Relaxed structures: EuAgP

One point defect at a time was put into EuAgP: P vacancy; Eu vacancy; N interstitial. The perfect cell has 24 atoms. Its lattice was held, and the atoms relaxed.

EuAgP (P63/mmc), spin-polarized, relaxed in PBEsol:
{"group": "P6_3/mmc", "cell": {"a": 4.311, "c": 7.801}, "sites": [["Ag", "2d", "1/3", "2/3", 0.75], ["Eu", "2a", 0, 0, 0], ["P", "2c", "1/3", "2/3", 0.25]]}

EuAgP (P63/mmc), spin-polarized, relaxed in r2SCAN:
{"group": "P6_3/mmc", "cell": {"a": 4.376, "c": 8.007}, "sites": [["Ag", "2c", "1/3", "2/3", 0.25], ["Eu", "2a", 0, 0, 0], ["P", "2d", "1/3", "2/3", 0.75]]}

A neutral P vacancy in EuAgP (P63/mmc), 24-atom cell, spin-polarized, relaxed in PBEsol:
{"group": "P-6m2", "cell": {"a": 8.622, "c": 7.801}, "sites": [["Ag", "1b", 0, 0, 0.5], ["Ag", "1e", "2/3", "1/3", 0], ["Ag", "3j", 0.1565, 0.313, 0], ["Ag", "3k", 0.0037, 0.5018, 0.5], ["Eu", "2h", "1/3", "2/3", 0.2419], ["Eu", "6n", 0.3395, 0.1697, 0.2514], ["P", "1f", "2/3", "1/3", 0.5], ["P", "3j", 0.0003, 0.5002, 0], ["P", "3k", 0.166, 0.332, 0.5]]}

A neutral P vacancy in EuAgP (P63/mmc), 24-atom cell, spin-polarized, relaxed in r2SCAN:
{"group": "P-6m2", "cell": {"a": 8.751, "c": 8.007}, "sites": [["Ag", "1d", "1/3", "2/3", 0.5], ["Ag", "1e", "2/3", "1/3", 0], ["Ag", "3j", 0.1646, 0.3292, 0], ["Ag", "3k", 0.3547, 0.1774, 0.5], ["Eu", "2g", 0, 0, 0.2581], ["Eu", "6n", 0.0063, 0.5031, 0.2484], ["P", "1c", "1/3", "2/3", 0], ["P", "3j", 0.3349, 0.1675, 0], ["P", "3k", 0.1666, 0.3331, 0.5]]}

A neutral Eu vacancy in EuAgP (P63/mmc), 24-atom cell, spin-polarized, relaxed in PBEsol:
{"group": "P-3m1", "cell": {"a": 8.622, "c": 7.801}, "sites": [["Ag", "2d", "1/3", "2/3", 0.2511], ["Ag", "6i", 0.1613, 0.3225, 0.7625], ["Eu", "1b", 0, 0, 0.5], ["Eu", "3e", 0, 0.5, 0], ["Eu", "3f", 0, 0.5, 0.5], ["P", "2d", "1/3", "2/3", 0.766], ["P", "6i", 0.1689, 0.3379, 0.2664]]}

A neutral Eu vacancy in EuAgP (P63/mmc), 24-atom cell, spin-polarized, relaxed in r2SCAN:
{"group": "P-3m1", "cell": {"a": 8.751, "c": 8.007}, "sites": [["Ag", "2d", "1/3", "2/3", 0.7475], ["Ag", "6i", 0.1605, 0.321, 0.2372], ["Eu", "1b", 0, 0, 0.5], ["Eu", "3e", 0, 0.5, 0], ["Eu", "3f", 0, 0.5, 0.5], ["P", "2d", "1/3", "2/3", 0.2347], ["P", "6i", 0.1694, 0.3388, 0.7343]]}

A neutral N interstitial in EuAgP (P63/mmc), 24-atom cell, spin-polarized, relaxed in PBEsol:
25
Lattice="0 0 7.8012 8.622 0 0 -4.311 7.4668 0" pbc="T T T"
P 2.116 1.267 1.76
Ag -0.073 2.531 1.785
Ag 4.305 2.531 1.787
Ag -2.195 6.207 1.787
P 6.427 1.265 2.108
P -0.037 5.002 2.108
P 4.269 5.002 2.109
Ag 2.116 6.245 2.077
N 2.116 1.267 3.508
Eu 0.116 0.113 3.909
Eu 4.116 0.113 3.909
Eu 2.115 3.577 3.909
Eu 6.427 3.756 3.863
Ag 6.427 1.252 5.748
Ag -0.026 5.009 5.748
Ag 4.258 5.009 5.747
Ag 2.116 1.268 6.038
P -0.064 2.526 6.041
P 4.295 2.526 6.04
P -2.195 6.218 6.04
P 2.116 6.245 5.962
Eu 6.426 3.757 7.736
Eu 2.116 3.848 7.799
Eu 0.039 7.444 7.799
Eu 4.192 7.444 7.799

A neutral N interstitial in EuAgP (P63/mmc), 24-atom cell, spin-polarized, relaxed in r2SCAN:
25
Lattice="0 0 8.0073 8.751 0 0 -4.3755 7.5786 0" pbc="T T T"
Eu 2.146 3.896 0
Eu 0.032 7.56 0
Eu 4.262 7.561 0
P 2.147 1.286 1.848
Ag -0.075 2.57 1.845
Ag 4.37 2.57 1.842
Ag -2.228 6.299 1.842
P 6.523 1.284 2.14
P -0.038 5.077 2.14
P 4.333 5.077 2.139
Ag 2.147 6.339 2.131
N 2.147 1.287 3.583
Eu 0.118 0.113 4.015
Eu 4.177 0.115 4.014
Eu 2.148 3.631 4.015
Eu 6.522 3.813 3.974
Ag 6.523 1.268 5.924
Ag -0.024 5.085 5.924
Ag 4.319 5.085 5.927
P 2.147 6.339 6.124
Ag 2.147 1.286 6.177
P -0.064 2.563 6.179
P 4.359 2.563 6.18
P -2.228 6.312 6.18
Eu 6.524 3.812 7.945
